Relaxed structures: Co2B2O5

In Co2B2O5, one Co atom in 8 (site 2 of 2) was replaced by Fe, Cd or In. All runs used one cell of 36 atoms, in which the atoms and the lattice relaxed.

Fe substituting for Co (site 2 of 2) in Co2B2O5 (P-1), 1 in 8, spin-polarized, relaxed in HSE06:
36
Lattice="-6.3961 -0.0209 0.0059 -2.9918 -6.1597 0.0217 -3.3474 -2.3316 8.9837" pbc="T T T"
O -7.134 -2.018 0.521
O -3.882 -2.008 0.517
Co -7.125 -4.127 0.928
Co -3.919 -4.115 0.925
B -6.921 -1.145 1.538
B -3.7 -1.139 1.544
O -7.109 -6.022 1.668
O -3.928 -6.006 1.663
O -8.745 -3.847 2.326
O -5.549 -3.829 2.316
O -6.183 -1.56 2.676
O -2.985 -1.557 2.694
B -5.739 -2.791 3.181
B -2.539 -2.792 3.191
Co -8.745 -5.685 3.262
Co -5.547 -5.664 3.256
O -7.171 -5.621 4.489
O -3.971 -5.622 4.486
O -8.752 -2.913 4.524
O -5.556 -2.885 4.508
Co -7.173 -2.838 5.744
Co -3.99 -2.832 5.739
B -10.205 -5.727 5.823
B -6.983 -5.711 5.816
O -9.758 -6.956 6.342
O -6.547 -6.947 6.325
O -7.158 -4.673 6.681
O -4.029 -4.668 6.673
O -8.821 -2.51 7.334
O -5.611 -2.485 7.348
B -9.025 -7.372 7.484
B -5.828 -7.367 7.469
Fe -8.819 -4.369 8.102
Co -5.618 -4.393 8.087
O -8.835 -6.506 8.517
O -5.635 -6.517 8.507

Fe substituting for Co (site 2 of 2) in Co2B2O5 (P-1), 1 in 8, spin-polarized, relaxed in PBEsol:
36
Lattice="-6.2045 -0.0396 -0.0636 -2.9201 -6.1924 -0.1538 -3.1565 -2.1421 8.7013" pbc="T T T"
O -6.899 -1.931 0.401
O -3.817 -1.913 0.434
Co -6.914 -3.968 0.654
Co -3.805 -3.951 0.697
O -6.873 -5.904 1.358
O -3.778 -5.884 1.392
B -6.688 -1.029 1.414
B -3.579 -1.01 1.439
O -8.484 -3.751 2.093
O -5.386 -3.716 2.111
O -5.977 -1.446 2.567
O -2.865 -1.432 2.588
Co -8.459 -5.585 2.902
Co -5.352 -5.561 2.911
B -5.538 -2.704 3.023
B -2.434 -2.689 3.055
O -6.959 -5.535 4.128
O -3.871 -5.523 4.162
O -8.424 -2.858 4.322
O -5.314 -2.844 4.35
B -9.846 -5.698 5.422
B -6.745 -5.668 5.455
Co -6.932 -2.799 5.549
Co -3.827 -2.778 5.588
O -9.412 -6.952 5.892
O -6.305 -6.916 5.928
O -9.982 -4.67 6.326
O -6.915 -4.648 6.36
B -8.699 -7.374 7.048
B -5.597 -7.329 7.087
O -8.508 -2.476 7.105
O -5.405 -2.482 7.115
Fe -8.47 -4.44 7.804
Co -5.367 -4.403 7.821
O -8.469 -6.477 8.052
O -5.372 -6.429 8.096

Fe substituting for Co (site 2 of 2) in Co2B2O5 (P-1), 1 in 8, spin-polarized, relaxed in r2SCAN:
36
Lattice="-6.3371 -0.011 -0.0174 -2.9546 -6.1526 -0.0024 -3.2804 -2.3063 8.9412" pbc="T T T"
O -7.061 -2.008 0.488
O -3.845 -2.003 0.499
Co -7.051 -4.111 0.894
Co -3.877 -4.102 0.903
B -6.854 -1.128 1.503
B -3.666 -1.128 1.523
O -7.043 -6.001 1.613
O -3.892 -5.99 1.617
O -8.652 -3.822 2.281
O -5.487 -3.808 2.279
O -6.131 -1.54 2.656
O -2.964 -1.543 2.687
Co -8.645 -5.657 3.196
Co -5.478 -5.642 3.199
B -5.672 -2.772 3.153
B -2.501 -2.777 3.177
O -7.093 -5.6 4.429
O -3.924 -5.596 4.432
O -8.635 -2.894 4.486
O -5.471 -2.873 4.48
B -10.08 -5.696 5.745
Co -7.078 -2.819 5.711
Co -3.928 -2.815 5.713
B -6.887 -5.692 5.755
O -9.619 -6.926 6.257
O -6.432 -6.927 6.259
O -7.061 -4.654 6.626
O -3.958 -4.649 6.627
O -8.694 -2.489 7.294
O -5.516 -2.458 7.312
B -8.896 -7.336 7.411
B -5.728 -7.345 7.418
Co -5.527 -4.372 8.033
Fe -8.7 -4.337 8.036
O -8.71 -6.457 8.438
O -5.54 -6.49 8.454

Cd substituting for Co (site 2 of 2) in Co2B2O5 (P-1), 1 in 8, spin-polarized, relaxed in HSE06:
36
Lattice="-6.4341 -0.0308 0.0191 -3.0188 -6.2087 0.0494 -3.3893 -2.3848 9.0882" pbc="T T T"
O -7.28 -2.068 0.625
O -3.824 -2.064 0.593
Co -7.207 -4.204 0.989
Co -3.951 -4.182 0.978
B -7.014 -1.19 1.624
B -3.68 -1.179 1.613
O -7.143 -6.116 1.736
O -3.963 -6.072 1.747
O -8.819 -3.916 2.399
O -5.603 -3.876 2.361
O -6.232 -1.603 2.729
O -2.985 -1.592 2.771
B -5.786 -2.838 3.23
Co -8.812 -5.763 3.334
Co -5.586 -5.706 3.325
B -2.563 -2.845 3.253
O -7.224 -5.681 4.535
O -4.002 -5.737 4.551
O -8.822 -2.988 4.599
O -5.594 -2.933 4.555
Co -4.03 -2.852 5.802
Co -7.217 -2.845 5.797
B -10.284 -5.81 5.906
B -7.034 -5.746 5.863
O -6.643 -6.98 6.405
O -9.793 -7.01 6.46
O -7.168 -4.689 6.705
O -4.125 -4.724 6.705
O -8.855 -2.464 7.336
O -5.647 -2.544 7.393
B -5.9 -7.389 7.537
B -9.098 -7.486 7.61
Co -5.689 -4.457 8.177
Cd -8.904 -4.415 8.263
O -5.734 -6.575 8.614
O -8.948 -6.699 8.705

Cd substituting for Co (site 2 of 2) in Co2B2O5 (P-1), 1 in 8, spin-polarized, relaxed in PBEsol:
36
Lattice="-6.238 -0.0298 -0.0397 -2.926 -6.2715 -0.0385 -3.2034 -2.3204 8.8749" pbc="T T T"
O -3.709 -2.094 0.549
O -7.084 -2.108 0.558
Co -7.051 -4.219 0.883
Co -3.773 -4.203 0.927
O -6.912 -6.152 1.532
B -6.785 -1.205 1.528
B -3.562 -1.176 1.541
O -3.784 -6.122 1.573
O -8.548 -3.898 2.329
O -5.421 -3.876 2.25
O -6.034 -1.601 2.664
O -2.9 -1.561 2.737
Co -8.496 -5.77 3.042
Co -5.366 -5.708 3.038
B -5.575 -2.837 3.138
B -2.462 -2.801 3.224
O -6.971 -5.67 4.231
O -3.853 -5.754 4.279
O -8.472 -2.922 4.514
O -5.331 -2.934 4.468
B -9.909 -5.828 5.585
B -6.748 -5.738 5.568
Co -6.941 -2.82 5.663
Co -3.872 -2.834 5.722
O -9.428 -7.034 6.149
O -6.356 -6.977 6.103
O -6.864 -4.675 6.418
O -3.916 -4.727 6.444
O -5.445 -2.526 7.227
O -8.573 -2.424 7.175
B -8.765 -7.497 7.336
B -5.671 -7.381 7.276
Co -5.411 -4.458 7.934
Cd -8.548 -4.442 7.981
O -5.49 -6.524 8.333
O -8.59 -6.695 8.419

Cd substituting for Co (site 2 of 2) in Co2B2O5 (P-1), 1 in 8, spin-polarized, relaxed in r2SCAN:
36
Lattice="-6.3878 -0.0114 0.0006 -2.9784 -6.1817 0.0282 -3.3319 -2.3496 9.057" pbc="T T T"
O -3.785 -2.05 0.583
O -7.233 -2.046 0.605
Co -7.149 -4.167 0.962
Co -3.907 -4.154 0.958
B -6.97 -1.161 1.601
B -3.657 -1.158 1.601
O -7.097 -6.07 1.691
O -3.934 -6.035 1.712
O -5.549 -3.84 2.324
O -8.743 -3.867 2.362
O -6.199 -1.572 2.719
O -2.975 -1.566 2.774
B -5.73 -2.807 3.205
B -2.53 -2.818 3.244
Co -8.724 -5.712 3.281
Co -5.524 -5.657 3.287
O -3.953 -5.702 4.507
O -7.156 -5.625 4.483
O -5.515 -2.913 4.53
O -8.722 -2.948 4.571
B -10.171 -5.754 5.844
B -6.948 -5.695 5.812
Co -7.131 -2.8 5.76
Co -3.969 -2.819 5.779
O -6.532 -6.928 6.344
O -9.65 -6.949 6.392
O -4.065 -4.689 6.667
O -7.082 -4.64 6.662
O -8.732 -2.413 7.299
O -5.548 -2.512 7.361
B -5.8 -7.335 7.49
B -8.973 -7.428 7.557
Co -5.613 -4.414 8.139
Cd -8.806 -4.366 8.216
O -5.652 -6.515 8.569
O -8.84 -6.642 8.657

In substituting for Co (site 2 of 2) in Co2B2O5 (P-1), 1 in 8, spin-polarized, relaxed in PBEsol:
36
Lattice="-6.2958 -0.07 -0.033 -2.9916 -6.2734 -0.0398 -3.2572 -2.3282 8.8365" pbc="T T T"
O -7.014 -2.087 0.474
O -3.834 -2.102 0.516
Co -7.16 -4.206 0.857
Co -3.827 -4.222 0.951
O -7.069 -6.158 1.503
B -6.816 -1.214 1.526
B -3.648 -1.163 1.508
O -3.873 -6.121 1.571
O -5.537 -3.925 2.226
O -8.64 -3.93 2.321
O -6.13 -1.648 2.675
O -2.927 -1.553 2.664
Co -8.667 -5.782 3.07
Co -5.505 -5.748 3.059
B -5.671 -2.897 3.123
B -2.49 -2.783 3.192
O -7.127 -5.732 4.26
O -3.998 -5.732 4.285
O -5.404 -3.001 4.449
O -8.544 -2.916 4.488
B -10.025 -5.867 5.57
B -6.894 -5.816 5.583
Co -6.996 -2.87 5.633
Co -3.906 -2.829 5.624
O -9.568 -7.083 6.111
O -6.477 -7.051 6.115
O -7.025 -4.749 6.457
O -3.868 -4.708 6.451
O -5.521 -2.552 7.238
O -8.65 -2.518 7.21
B -8.883 -7.526 7.289
B -5.774 -7.431 7.285
In -8.63 -4.5 7.911
Co -5.467 -4.48 7.931
O -8.665 -6.647 8.322
O -5.573 -6.542 8.296

In substituting for Co (site 2 of 2) in Co2B2O5 (P-1), 1 in 8, spin-polarized, relaxed in r2SCAN:
36
Lattice="-6.3667 -0.0345 -0.0029 -2.9909 -6.2001 0.0158 -3.324 -2.3486 9.0563" pbc="T T T"
O -7.039 -2.003 0.527
O -3.878 -2.028 0.553
Co -7.19 -4.161 0.929
Co -3.842 -4.171 0.953
B -6.887 -1.165 1.602
B -3.701 -1.142 1.582
O -7.146 -6.081 1.69
O -3.922 -6.057 1.727
O -5.541 -3.878 2.315
O -8.733 -3.885 2.407
O -6.191 -1.616 2.744
O -2.967 -1.557 2.719
Co -5.538 -5.692 3.25
B -5.725 -2.864 3.201
B -2.536 -2.793 3.247
Co -8.722 -5.731 3.268
O -7.157 -5.65 4.5
O -3.987 -5.683 4.504
O -5.515 -2.974 4.534
O -8.709 -2.891 4.579
B -10.136 -5.798 5.819
B -6.971 -5.746 5.824
Co -7.118 -2.85 5.753
Co -3.979 -2.832 5.768
O -6.54 -6.977 6.349
O -9.694 -7.022 6.355
O -7.162 -4.694 6.692
O -3.92 -4.693 6.676
O -8.769 -2.492 7.372
O -5.57 -2.541 7.36
B -8.968 -7.461 7.509
B -5.826 -7.372 7.508
In -8.748 -4.443 8.17
Co -5.55 -4.441 8.187
O -8.755 -6.599 8.541
O -5.634 -6.515 8.532
